Relaxed structures: V5Au

In V5Au, a fraction x of the Au atoms was replaced by Cu. Every composition used one cell of 12 atoms with 2 of these sites, and the atoms and the lattice relaxed.

V5Au (P2/m), relaxed in r2SCAN (our DFT code):
{"group": "P2/m", "cell": {"a": 4.411, "b": 3.068, "c": 6.515, "beta": 109.78}, "sites": [["Au", "1e", 0.5, 0.5, 0], ["V", "1a", 0, 0, 0], ["V", "2m", 0.3189, 0, 0.6379], ["V", "2n", 0.164, 0.5, 0.328]]}

V5Au (started in P2/m), relaxed in PBEsol (our DFT code) (doubtful: it relaxed to a cell whose proportions differ from the given one's by over 8%):
{"group": "Cmmm", "cell": {"a": 4.366, "b": 12.207, "c": 3.048}, "sites": [["Au", "2c", 0, 0.5, 0.5], ["V", "2a", 0, 0, 0], ["V", "4i", 0, 0.3191, 0], ["V", "4j", 0, 0.1638, 0.5]]}

V5Au (P2/m), relaxed in vdW-DF2 (VASP):
{"group": "P2/m", "cell": {"a": 4.535, "b": 3.143, "c": 6.684, "beta": 109.81}, "sites": [["Au", "1e", 0.5, 0.5, 0], ["V", "1a", 0, 0, 0], ["V", "2m", 0.3167, 0, 0.6337], ["V", "2n", 0.1648, 0.5, 0.3294]]}

V5Au (started in P2/m), relaxed in HSE06 (our DFT code):
{"group": "Cmmm", "cell": {"a": 4.442, "b": 12.132, "c": 3.043}, "sites": [["Au", "2c", 0, 0.5, 0.5], ["V", "2a", 0, 0, 0], ["V", "4i", 0, 0.3164, 0], ["V", "4j", 0, 0.1643, 0.5]]}

V5Au (started in P2/m), relaxed in HISS+SOC (our DFT code):
{"group": "Cmmm", "cell": {"a": 4.432, "b": 12.05, "c": 3.035}, "sites": [["Au", "2c", 0, 0.5, 0.5], ["V", "2a", 0, 0, 0], ["V", "4i", 0, 0.3161, 0], ["V", "4j", 0, 0.164, 0.5]]}

V10CuAu (C2/m), relaxed in vdW-DF2 (VASP):
{"group": "C2/m", "cell": {"a": 8.939, "b": 6.203, "c": 6.638, "beta": 109.68}, "sites": [["Au", "2b", 0, 0.5, 0], ["Cu", "2a", 0, 0, 0], ["V", "4e", 0.25, 0.25, 0], ["V", "4i", 0.1672, 0, 0.6726], ["V", "4i", 0.1681, 0.5, 0.6697], ["V", "8j", 0.0898, 0.2425, 0.3583]]}

V10CuAu (C2/m), relaxed in HSE06 (our DFT code):
{"group": "C2/m", "cell": {"a": 8.812, "b": 6.014, "c": 6.405, "beta": 110.01}, "sites": [["Au", "2b", 0, 0.5, 0], ["Cu", "2a", 0, 0, 0], ["V", "4e", 0.25, 0.25, 0], ["V", "4i", 0.1665, 0.5, 0.669], ["V", "4i", 0.1683, 0, 0.6725], ["V", "8j", 0.0906, 0.2425, 0.3604]]}

V10CuAu (C2/m), relaxed in HISS+SOC (our DFT code):
{"group": "C2/m", "cell": {"a": 8.827, "b": 6.007, "c": 6.352, "beta": 110.26}, "sites": [["Au", "2b", 0, 0.5, 0], ["Cu", "2a", 0, 0, 0], ["V", "4e", 0.25, 0.25, 0], ["V", "4i", 0.1652, 0.5, 0.6681], ["V", "4i", 0.1691, 0, 0.6722], ["V", "8j", 0.0908, 0.2421, 0.361]]}

V5Cu (P2/m), relaxed in r2SCAN (our DFT code):
{"group": "P2/m", "cell": {"a": 4.267, "b": 3.025, "c": 6.387, "beta": 109.49}, "sites": [["Cu", "1e", 0.5, 0.5, 0], ["V", "1a", 0, 0, 0], ["V", "2m", 0.3268, 0, 0.6535], ["V", "2n", 0.1633, 0.5, 0.3264]]}

V5Cu (P2/m), relaxed in vdW-DF2 (VASP):
{"group": "P2/m", "cell": {"a": 4.357, "b": 3.096, "c": 6.557, "beta": 109.38}, "sites": [["Cu", "1e", 0.5, 0.5, 0], ["V", "1a", 0, 0, 0], ["V", "2m", 0.3259, 0, 0.6519], ["V", "2n", 0.1636, 0.5, 0.3274]]}

V5Cu (P2/m), relaxed in HSE06 (our DFT code):
{"group": "P2/m", "cell": {"a": 4.389, "b": 2.989, "c": 6.3, "beta": 110.38}, "sites": [["Cu", "1e", 0.5, 0.5, 0], ["V", "1a", 0, 0, 0], ["V", "2m", 0.3225, 0, 0.6447], ["V", "2n", 0.1654, 0.5, 0.3306]]}
